Relaxed structures: Fe3Co

Films of Fe3Co with (010) faces were cut to different thicknesses. Each has the bulk's composition, and bare surfaces. Indices refer to the conventional cell of the ordered crystal (Cmmm). On the cubic axes of the simpler crystal in which Fe and Co aren't told apart, (010) is of the type {110}. The in-plane lattice was held at the bulk's, and all atoms relaxed.

The (010) surface of Fe3Co (Cmmm), 6.0 Å film, spin-polarized, relaxed in PBE (VASP):
12
Lattice="2.8373 0 0 0 8.0485 0 0 0 17.0291" pbc="T T F"
Fe 1.419 0 6.516
Fe 0 2.042 6.49
Fe 0 6.007 6.49
Co 1.419 4.024 6.601
Fe 0 0 8.515
Fe 1.419 2.021 8.515
Co 0 4.024 8.515
Fe 1.419 6.027 8.515
Co 1.419 4.024 10.428
Fe 1.419 0 10.513
Fe 0 2.042 10.539
Fe 0 6.007 10.539
